Relaxed structures: ScVCd

In ScVCd, every Sc atom was replaced by Ti, Lu or Hf. Each began in the structure of ScVCd, and the atoms and the lattice relaxed within its symmetry.

LuVCd (I4mm), held on the lattice of ScVCd, relaxed in PBEsol:
{"group": "I4mm", "cell": {"a": 2.836, "c": 13.423}, "sites": [["Cd", "2a", 0, 0, 0.9898], ["Lu", "2a", 0, 0, 0.6765], ["V", "2a", 0, 0, 0.3337]]}
